Relaxed structures: Mg6ZnO7

In Mg6ZnO7, every Zn atom was replaced by Cd or Hg. Each began in the structure of Mg6ZnO7, and the atoms and the lattice relaxed within its symmetry.

Mg6ZnO7 (R-3m), relaxed in WC (SIESTA):
{"group": "R-3m", "cell": {"a": 3.003, "c": 51.355}, "sites": [["Mg", "6c", 0, 0, 0.1428], ["Mg", "6c", 0, 0, 0.2859], ["Mg", "6c", 0, 0, 0.4285], ["O", "3b", 0, 0, 0.5], ["O", "6c", 0, 0, 0.0713], ["O", "6c", 0, 0, 0.2144], ["O", "6c", 0, 0, 0.3576], ["Zn", "3a", 0, 0, 0]]}

Mg6CdO7 (R-3m), relaxed in r2SCAN (VASP):
{"group": "R-3m", "cell": {"a": 3.012, "c": 52.317}, "sites": [["Cd", "3a", 0, 0, 0], ["Mg", "6c", 0, 0, 0.1436], ["Mg", "6c", 0, 0, 0.2819], ["Mg", "6c", 0, 0, 0.4309], ["O", "3b", 0, 0, 0.5], ["O", "6c", 0, 0, 0.0746], ["O", "6c", 0, 0, 0.2127], ["O", "6c", 0, 0, 0.3627]]}

Mg6CdO7 (R-3m), relaxed in WC (SIESTA):
{"group": "R-3m", "cell": {"a": 3.042, "c": 52.616}, "sites": [["Cd", "3a", 0, 0, 0], ["Mg", "6c", 0, 0, 0.1435], ["Mg", "6c", 0, 0, 0.2825], ["Mg", "6c", 0, 0, 0.4305], ["O", "3b", 0, 0, 0.5], ["O", "6c", 0, 0, 0.074], ["O", "6c", 0, 0, 0.213], ["O", "6c", 0, 0, 0.362]]}

Mg6HgO7 (R-3m), unstable to distortion according to a learned potential, relaxed in PBEsol (VASP):
{"group": "R-3m", "cell": {"a": 3.023, "c": 53.112}, "sites": [["Hg", "3a", 0, 0, 0], ["Mg", "6c", 0, 0, 0.1439], ["Mg", "6c", 0, 0, 0.2806], ["Mg", "6c", 0, 0, 0.4317], ["O", "3b", 0, 0, 0.5], ["O", "6c", 0, 0, 0.0757], ["O", "6c", 0, 0, 0.2122], ["O", "6c", 0, 0, 0.3649]]}

Mg6HgO7 (R-3m), unstable to distortion according to a learned potential, relaxed in WC (SIESTA):
{"group": "R-3m", "cell": {"a": 3.043, "c": 53.241}, "sites": [["Hg", "3a", 0, 0, 0], ["Mg", "6c", 0, 0, 0.1438], ["Mg", "6c", 0, 0, 0.2812], ["Mg", "6c", 0, 0, 0.4313], ["O", "3b", 0, 0, 0.5], ["O", "6c", 0, 0, 0.0752], ["O", "6c", 0, 0, 0.2124], ["O", "6c", 0, 0, 0.3642]]}

Mg6CdO7 (R-3m), held on the lattice of Mg6ZnO7, relaxed in r2SCAN (VASP):
{"group": "R-3m", "cell": {"a": 2.975, "c": 50.995}, "sites": [["Cd", "3a", 0, 0, 0], ["Mg", "6c", 0, 0, 0.1437], ["Mg", "6c", 0, 0, 0.2817], ["Mg", "6c", 0, 0, 0.431], ["O", "3b", 0, 0, 0.5], ["O", "6c", 0, 0, 0.0747], ["O", "6c", 0, 0, 0.2126], ["O", "6c", 0, 0, 0.363]]}

Mg6CdO7 (R-3m), held on the lattice of Mg6ZnO7, relaxed in WC (SIESTA):
{"group": "R-3m", "cell": {"a": 3.003, "c": 51.36}, "sites": [["Cd", "3a", 0, 0, 0], ["Mg", "6c", 0, 0, 0.1435], ["Mg", "6c", 0, 0, 0.2823], ["Mg", "6c", 0, 0, 0.4306], ["O", "3b", 0, 0, 0.5], ["O", "6c", 0, 0, 0.0742], ["O", "6c", 0, 0, 0.2129], ["O", "6c", 0, 0, 0.3623]]}
